Relaxed structures: La2O3

In La2O3, one La atom in 16 (site 2 of 2) was replaced by Sc or Y. All runs used one cell of 40 atoms, in which the atoms and the lattice relaxed.

La2O3 (Ia-3), relaxed in vdW-DF-cx (SIESTA):
{"group": "Ia-3", "cell": {"a": 11.356}, "sites": [["La", "8b", 0.25, 0.25, 0.25], ["La", "24d", 0, 0.25, 0.4709], ["O", "48e", 0.1113, 0.1477, 0.6213]]}

Sc substituting for La (site 2 of 2) in La2O3 (Ia-3), 1 in 16, relaxed in r2SCAN (VASP):
{"group": "R-3", "cell": {"a": 15.906, "c": 9.806}, "sites": [["La", "9d", 0, 0.5, 0.5], ["La", "18f", 0.0121, 0.7756, 0.517], ["La", "18f", 0.0731, 0.1743, 0.151], ["O", "18f", 0.0018, 0.2686, 0.2467], ["O", "18f", 0.0065, 0.4833, 0.2513], ["O", "18f", 0.0671, 0.9265, 0.3912], ["O", "18f", 0.0694, 0.1648, 0.8963], ["Sc", "3b", 0, 0, 0.5]]}

Sc substituting for La (site 2 of 2) in La2O3 (Ia-3), 1 in 16, relaxed in PBEsol (VASP):
{"group": "R-3", "cell": {"a": 15.781, "c": 9.731}, "sites": [["La", "9d", 0, 0.5, 0.5], ["La", "18f", 0.0121, 0.7756, 0.5171], ["La", "18f", 0.0733, 0.1744, 0.1508], ["O", "18f", 0.0017, 0.2682, 0.2465], ["O", "18f", 0.0064, 0.4837, 0.2515], ["O", "18f", 0.0676, 0.9265, 0.3918], ["O", "18f", 0.0699, 0.1649, 0.8971], ["Sc", "3b", 0, 0, 0.5]]}

Sc substituting for La (site 2 of 2) in La2O3 (Ia-3), 1 in 16, relaxed in vdW-DF-cx (SIESTA):
{"group": "R-3", "cell": {"a": 15.889, "c": 9.794}, "sites": [["La", "9e", 0, 0.5, 0], ["La", "18f", 0.0124, 0.7759, 0.0169], ["La", "18f", 0.0733, 0.1743, 0.6509], ["O", "18f", 0.0018, 0.2683, 0.7465], ["O", "18f", 0.0065, 0.4835, 0.7515], ["O", "18f", 0.0673, 0.927, 0.8918], ["O", "18f", 0.0698, 0.1649, 0.3973], ["Sc", "3a", 0, 0, 0]]}

Y substituting for La (site 2 of 2) in La2O3 (Ia-3), 1 in 16, relaxed in vdW-DF-cx (SIESTA):
{"group": "R-3", "cell": {"a": 15.973, "c": 9.819}, "sites": [["La", "9d", 0, 0.5, 0.5], ["La", "18f", 0.0111, 0.7727, 0.5183], ["La", "18f", 0.0734, 0.1754, 0.1489], ["O", "18f", 0.0007, 0.2682, 0.2439], ["O", "18f", 0.0063, 0.4843, 0.2524], ["O", "18f", 0.0693, 0.1645, 0.8963], ["O", "18f", 0.0704, 0.9219, 0.3906], ["Y", "3b", 0, 0, 0.5]]}
